Relaxed structures: MgZn2O3

In MgZn2O3, one Zn atom in 12 (site 1 of 2) was replaced by Fe or Ni. All runs used one cell of 36 atoms, in which the atoms and the lattice relaxed.

Fe substituting for Zn (site 1 of 2) in MgZn2O3 (P63mc), 1 in 12, spin-polarized, relaxed in PBEsol (VASP):
{"group": "P31m", "cell": {"a": 5.645, "c": 15.52}, "sites": [["Fe", "1a", 0, 0, 0.8342], ["Mg", "1a", 0, 0, 0.5009], ["Mg", "2b", "1/3", "2/3", 0.5013], ["Mg", "3c", 0, 0.3334, 0.0034], ["O", "1a", 0, 0, 0.038], ["O", "1a", 0, 0, 0.3733], ["O", "1a", 0, 0, 0.7079], ["O", "2b", "1/3", "2/3", 0.0379], ["O", "2b", "1/3", "2/3", 0.3736], ["O", "2b", "1/3", "2/3", 0.7063], ["O", "3c", 0, 0.33, 0.8742], ["O", "3c", 0, 0.3329, 0.5387], ["O", "3c", 0, 0.3334, 0.2048], ["Zn", "1a", 0, 0, 0.1666], ["Zn", "2b", "1/3", "2/3", 0.1664], ["Zn", "2b", "1/3", "2/3", 0.8336], ["Zn", "3c", 0, 0.3335, 0.3331], ["Zn", "3c", 0, 0.3342, 0.6656]]}

Ni substituting for Zn (site 1 of 2) in MgZn2O3 (P63mc), 1 in 12, spin-polarized, relaxed in PBEsol (VASP):
{"group": "P31m", "cell": {"a": 5.644, "c": 15.441}, "sites": [["Mg", "1a", 0, 0, 0.5014], ["Mg", "2b", "1/3", "2/3", 0.5032], ["Mg", "3c", 0, 0.3334, 0.0013], ["Ni", "1a", 0, 0, 0.8356], ["O", "1a", 0, 0, 0.0373], ["O", "1a", 0, 0, 0.3732], ["O", "1a", 0, 0, 0.7098], ["O", "2b", "1/3", "2/3", 0.0375], ["O", "2b", "1/3", "2/3", 0.3744], ["O", "2b", "1/3", "2/3", 0.7048], ["O", "3c", 0, 0.3319, 0.5392], ["O", "3c", 0, 0.3329, 0.8723], ["O", "3c", 0, 0.3334, 0.205], ["Zn", "1a", 0, 0, 0.166], ["Zn", "2b", "1/3", "2/3", 0.1659], ["Zn", "2b", "1/3", "2/3", 0.8332], ["Zn", "3c", 0, 0.3313, 0.6674], ["Zn", "3c", 0, 0.334, 0.3338]]}
